Ba2Zn2PAsO (Cm)

The starting structure is a calculated one from the Open Quantum Materials Database.

Method
HSE06: hybrid DFT (VASP), gave the structure
r2SCAN: meta-GGA DFT (VASP), relaxed for itself
SevenNet-0+D3(BJ): machine-learned potential, relaxed for itself

Computing times, on virtual CPUs of a shared Intel Xeon server
Method | k-points | One run
HSE06 (VASP) | 4×4×2 | 4.7 min on 16 CPUs
r2SCAN (VASP) | 7×7×4 | 4.5 min on 8 CPUs
SCAN (VASP) | 7×7×4 | 8.8 min on 4 CPUs
sX-LDA (VASP) | 4×4×2 | 28 min on 16 CPUs
SevenNet-0+D3(BJ) | n/a | under 1 s on 1 CPU
One run is the wall time to compute the 7-atom cell from scratch, at fixed geometry with those k-points, plus any analysis of its bands, orbitals and charges, which differs between methods. Semilocal runs correct the energies, forces and stresses of HSE06 (VASP) and sX-LDA (VASP) for a coarse k-mesh, and a single run's time leaves them out.

The formation energy's elemental references include orthorhombic P. The HSE06 k-mesh is coarse, which can put its gap about 0.05 eV off.

Structure
The crystal is monoclinic (Cm). Its primitive cell in JSON:
{"lattice_angstrom": [[6.0684, -2.04, 0.0043], [6.0684, 2.04, 0.0043], [-3.9798, 0.0, 6.2744]], "species": ["O", "P", "Zn", "Zn", "As", "Ba", "Ba"], "fractional": [[0.5456, 0.5456, 0.2846], [0.7389, 0.7389, 0.0213], [0.352, 0.352, 0.1996], [0.7387, 0.7387, 0.3623], [0.3584, 0.3584, 0.5631], [0.0014, 0.0014, 0.0021], [0.0932, 0.0932, 0.578]]}

Properties
Property | Method and value
Band gap (eV) | HSE06 gives 1.60, r2SCAN gives 1.16
Formation energy (eV/atom) | HSE06 gives −1.329, r2SCAN gives −1.412, SevenNet-0+D3(BJ) gives −1.197
Volume per atom (Å³) | HSE06 gives 22.20, r2SCAN gives 22.15, SevenNet-0+D3(BJ) gives 21.77
Harmonic-mean electron mass (m_e) | HSE06 gives 0.302, r2SCAN gives 0.310

In HSE06 the gap is direct; the valence edge is mainly As p and P p; the conduction edge is mainly Ba d and Zn s. LDA in the program GPAW disagrees on the band gap, giving 0.71 eV.

Stability
At 0 K, SevenNet-0+D3(BJ) finds it unstable, with imaginary vibration at the zone centre (down to 99i cm⁻¹).